Relaxed structures: Na4AgCl5

In Na4AgCl5, one Cl atom in 15 (site 2 of 3) was replaced by S, Se or I. All runs used one cell of 30 atoms, in which the atoms and the lattice relaxed.

Na4AgCl5 (Immm), relaxed in PBE (GPAW):
{"group": "Immm", "cell": {"a": 4.021, "b": 5.66, "c": 19.969}, "sites": [["Ag", "2a", 0, 0, 0], ["Cl", "2d", 0, 0.5, 0], ["Cl", "4j", 0, 0.5, 0.1999], ["Cl", "4j", 0, 0.5, 0.4013], ["Na", "4i", 0, 0, 0.1998], ["Na", "4i", 0, 0, 0.4012]]}

S substituting for Cl (site 2 of 3) in Na4AgCl5 (Immm), 1 in 15, spin-polarized, relaxed in PBE (GPAW):
30
Lattice="4.0064 5.6447 0 8.053 -5.6731 0 2.0032 2.8223 -9.9994" pbc="T T T"
Cl 10.049 -0.024 -9.991
Cl 6.02 0.095 -9.986
Cl 6.026 5.531 -9.986
Cl 3.827 2.828 -8.196
Cl 8.219 2.798 -8.196
Na 8.048 -0.054 -8.004
Na 12.051 0.006 -8.004
Na 8.026 5.635 -8.049
Cl 12.053 2.799 -7.807
Cl 6.022 0.037 -6.038
Na 1.998 2.813 -5.953
Na 6.023 2.813 -6.045
Na 10.047 2.813 -5.953
Cl 6.024 5.589 -6.038
Cl 10.049 -0.024 -5.942
Na 4.02 -0.009 -4.029
Cl 4.023 2.823 -4.043
Cl 8.023 2.803 -4.043
Cl 8.046 -2.846 -3.945
Na 8.06 -0.02 -3.947
Na 12.039 -0.028 -3.947
Cl 2.038 -0.016 -2.051
Cl 6.002 -0.003 -2.051
Na 6.009 -2.842 -1.969
Na 2.03 2.823 -1.969
Na 6.023 2.813 -1.996
S 10.049 -0.024 -1.64
Ag 8.174 -0.062 -0.056
Ag 4.02 -0.009 -0.063
Ag 11.925 0.014 -0.056

Se substituting for Cl (site 2 of 3) in Na4AgCl5 (Immm), 1 in 15, spin-polarized, relaxed in PBE (GPAW):
30
Lattice="4.0176 5.6668 0 8.0938 -5.7083 0 2.0088 2.8334 -10.0425" pbc="T T T"
Ag 10.029 -2.818 -10.022
Cl 10.093 -0.035 -10.026
Cl 6.038 0.139 -10.023
Ag 10.157 2.748 -10.022
Cl 6.054 5.5 -10.023
Cl 3.852 2.837 -8.188
Cl 8.24 2.802 -8.188
Na 8.055 5.653 -8.087
Na 8.076 -0.071 -8.047
Na 12.11 0.002 -8.047
Cl 12.102 2.799 -7.819
Cl 6.044 0.027 -6.075
Na 6.046 2.82 -6.072
Cl 6.048 5.612 -6.075
Na 10.097 -2.876 -5.968
Cl 10.093 -0.035 -5.976
Na 10.088 2.807 -5.968
Na 4.037 -0.014 -4.06
Cl 4.042 2.82 -4.071
Cl 8.05 2.819 -4.071
Cl 8.084 -2.868 -3.963
Na 8.051 -0.019 -4.03
Na 4.041 5.658 -4.03
Cl 2.044 -0.041 -2.085
Cl 6.03 0.013 -2.085
Na 6.031 -2.778 -1.984
Na 2.043 2.75 -1.984
Na 6.046 2.82 -2.005
Se 10.093 -0.035 -1.644
Ag 4.037 -0.014 -0.082

I substituting for Cl (site 2 of 3) in Na4AgCl5 (Immm), 1 in 15, relaxed in PBE (GPAW):
30
Lattice="4.0526 5.758 0 8.0975 -5.7525 0 2.0263 2.879 -10.1051" pbc="T T T"
Cl 6.068 0.197 -10.099
Cl 6.085 5.565 -10.099
Cl 10.125 0.005 -10.049
Ag 2.109 2.905 -9.957
Ag 10.044 2.857 -9.957
Na 8.101 -0.036 -8.12
Na 12.15 0.045 -8.12
Cl 3.979 2.873 -8.107
Cl 8.174 2.889 -8.107
Na 8.103 5.76 -8.146
Cl 12.151 2.884 -7.93
Cl 6.054 0.029 -6.125
Cl 10.125 0.005 -6.052
Na 6.076 2.881 -6.085
Cl 6.099 5.733 -6.125
Na 10.117 -2.86 -6.023
Na 10.133 2.869 -6.023
Na 8.012 0.024 -4.176
Na 4.141 5.738 -4.176
Na 4.05 0.002 -4.094
Cl 4.047 2.865 -4.078
Cl 8.106 2.896 -4.078
Cl 8.099 -2.874 -4.014
Cl 2.034 -0.082 -2.112
Cl 6.066 0.086 -2.112
Na 6.087 -2.634 -1.986
Na 2.013 2.637 -1.986
Na 6.076 2.881 -2.017
I 10.125 0.005 -1.77
Ag 4.05 0.002 -0.065
